Relaxed structures: NbN

One point defect at a time was put into NbN: N vacancy; Nb vacancy; N interstitial. The perfect cell has 36 atoms. Its lattice was held, and the atoms relaxed.

A neutral Nb vacancy in NbN (P-6m2), 36-atom cell, relaxed in PBE (Quantum ESPRESSO):
{"group": "R3m", "cell": {"a": 8.881, "c": 17.288}, "sites": [["N", "9b", 0.0956, 0.5478, 0.4422], ["N", "9b", 0.0964, 0.5482, 0.6134], ["N", "9b", 0.1101, 0.555, 0.9425], ["N", "9b", 0.1101, 0.555, 0.7775], ["N", "9b", 0.1109, 0.5555, 0.1123], ["N", "9b", 0.1111, 0.2221, 0.6119], ["Nb", "3a", 0, 0, 0.0191], ["Nb", "3a", 0, 0, 0.1925], ["Nb", "3a", 0, 0, 0.3611], ["Nb", "3a", 0, 0, 0.5298], ["Nb", "3a", 0, 0, 0.7038], ["Nb", "18c", 0.0013, 0.3379, 0.5277], ["Nb", "18c", 0.0014, 0.3334, 0.0278]]}

A neutral N interstitial in NbN (P-6m2), 36-atom cell, relaxed in PBE (Quantum ESPRESSO):
{"group": "R3m", "cell": {"a": 8.881, "c": 17.288}, "sites": [["N", "3a", 0, 0, 0.0618], ["N", "3a", 0, 0, 0.2227], ["N", "3a", 0, 0, 0.3873], ["N", "3a", 0, 0, 0.5534], ["N", "3a", 0, 0, 0.7151], ["N", "3a", 0, 0, 0.8508], ["N", "3a", 0, 0, 0.9258], ["N", "18c", 0.0024, 0.3355, 0.0548], ["N", "18c", 0.0036, 0.3349, 0.5548], ["Nb", "9b", 0.218, 0.4359, 0.4658], ["Nb", "9b", 0.2181, 0.4361, 0.6441], ["Nb", "9b", 0.2219, 0.4437, 0.3027], ["Nb", "9b", 0.2221, 0.4442, 0.9716], ["Nb", "9b", 0.2221, 0.4442, 0.8067], ["Nb", "9b", 0.2222, 0.4444, 0.138]]}
